Relaxed structures: MoSSe

In MoSSe, every Mo atom was replaced by V, Zr or W. Each began in the structure of MoSSe, and the atoms and the lattice relaxed within its symmetry.

MoSSe (Cm), relaxed in r2SCAN+D3(BJ) (VASP):
{"group": "Cm", "cell": {"a": 12.805, "b": 3.239, "c": 5.595, "beta": 97.07}, "sites": [["Mo", "2a", 0.0005, 0, 0.3335], ["Mo", "2a", 0.4999, 0, 0.8332], ["S", "2a", 0.1186, 0, 0.7006], ["S", "2a", 0.3818, 0, 0.1331], ["Se", "2a", 0.1344, 0.5, 0.2039], ["Se", "2a", 0.3658, 0.5, 0.6294]]}

MoSSe (Cm), relaxed in rev-vdW-DF2 (VASP):
{"group": "Cm", "cell": {"a": 12.804, "b": 3.239, "c": 5.593, "beta": 97.02}, "sites": [["Mo", "2a", 0.4996, 0.5, 0.6664], ["Mo", "2a", 0.5, 0, 0.1669], ["S", "2a", 0.1193, 0.5, 0.8671], ["S", "2a", 0.3803, 0.5, 0.2994], ["Se", "2a", 0.1358, 0, 0.3707], ["Se", "2a", 0.3641, 0, 0.7959]]}

VSSe (Cm), spin-polarized, relaxed in r2SCAN+D3(BJ) (VASP):
{"group": "Cm", "cell": {"a": 12.511, "b": 3.248, "c": 5.613, "beta": 96.94}, "sites": [["S", "2a", 0.1143, 0, 0.6985], ["S", "2a", 0.386, 0, 0.1361], ["Se", "2a", 0.1324, 0.5, 0.2014], ["Se", "2a", 0.3678, 0.5, 0.6311], ["V", "2a", 0.0006, 0, 0.3335], ["V", "2a", 0.5, 0, 0.8331]]}

VSSe (Cm), spin-polarized, relaxed in rev-vdW-DF2 (VASP):
{"group": "Cm", "cell": {"a": 12.236, "b": 3.242, "c": 5.594, "beta": 96.59}, "sites": [["S", "2a", 0.1163, 0, 0.6973], ["S", "2a", 0.3838, 0, 0.1381], ["Se", "2a", 0.1364, 0.5, 0.1998], ["Se", "2a", 0.3637, 0.5, 0.6322], ["V", "2a", 0.0002, 0.5, 0.8332], ["V", "2a", 0.0006, 0, 0.3332]]}

ZrSSe (Cm), relaxed in r2SCAN+D3(BJ) (VASP):
{"group": "Cm", "cell": {"a": 12.822, "b": 3.626, "c": 6.273, "beta": 98.33}, "sites": [["S", "2a", 0.1211, 0, 0.6973], ["S", "2a", 0.379, 0, 0.1247], ["Se", "2a", 0.1337, 0.5, 0.2122], ["Se", "2a", 0.3665, 0.5, 0.6338], ["Zr", "2a", 0.0087, 0.5, 0.8353], ["Zr", "2a", 0.492, 0.5, 0.3303]]}

ZrSSe (Cm), relaxed in rev-vdW-DF2 (VASP):
{"group": "Cm", "cell": {"a": 12.749, "b": 3.616, "c": 6.259, "beta": 98.39}, "sites": [["S", "2a", 0.1233, 0, 0.6959], ["S", "2a", 0.3767, 0, 0.122], ["Se", "2a", 0.1354, 0.5, 0.2145], ["Se", "2a", 0.3648, 0.5, 0.6354], ["Zr", "2a", 0.0113, 0.5, 0.8361], ["Zr", "2a", 0.4895, 0.5, 0.3296]]}

WSSe (Cm), relaxed in r2SCAN+D3(BJ) (VASP):
{"group": "Cm", "cell": {"a": 12.897, "b": 3.236, "c": 5.59, "beta": 96.92}, "sites": [["S", "2a", 0.1183, 0, 0.6999], ["S", "2a", 0.3821, 0, 0.1336], ["Se", "2a", 0.134, 0.5, 0.2035], ["Se", "2a", 0.3662, 0.5, 0.63], ["W", "2a", 0.0004, 0, 0.3335], ["W", "2a", 0.5, 0, 0.8331]]}

WSSe (Cm), relaxed in rev-vdW-DF2 (VASP):
{"group": "Cm", "cell": {"a": 12.902, "b": 3.239, "c": 5.593, "beta": 96.88}, "sites": [["S", "2a", 0.1191, 0.5, 0.8666], ["S", "2a", 0.3805, 0.5, 0.3], ["Se", "2a", 0.1354, 0, 0.3701], ["Se", "2a", 0.3644, 0, 0.7964], ["W", "2a", 0.4996, 0.5, 0.6665], ["W", "2a", 0.5, 0, 0.1669]]}

ZrSSe (Cm), held on the lattice of MoSSe, relaxed in r2SCAN+D3(BJ) (VASP):
{"group": "Cm", "cell": {"a": 12.805, "b": 3.239, "c": 5.595, "beta": 97.07}, "sites": [["S", "2a", 0.1303, 0, 0.6979], ["S", "2a", 0.3699, 0, 0.1239], ["Se", "2a", 0.1435, 0.5, 0.2115], ["Se", "2a", 0.3564, 0.5, 0.6316], ["Zr", "2a", 0.0086, 0.5, 0.8366], ["Zr", "2a", 0.4923, 0.5, 0.3322]]}

ZrSSe (Cm), held on the lattice of MoSSe, relaxed in rev-vdW-DF2 (VASP):
{"group": "Cm", "cell": {"a": 12.804, "b": 3.239, "c": 5.593, "beta": 97.02}, "sites": [["S", "2a", 0.1316, 0, 0.6983], ["S", "2a", 0.3687, 0, 0.1237], ["Se", "2a", 0.1465, 0.5, 0.2109], ["Se", "2a", 0.3531, 0.5, 0.6298], ["Zr", "2a", 0.0082, 0.5, 0.8374], ["Zr", "2a", 0.493, 0.5, 0.3334]]}
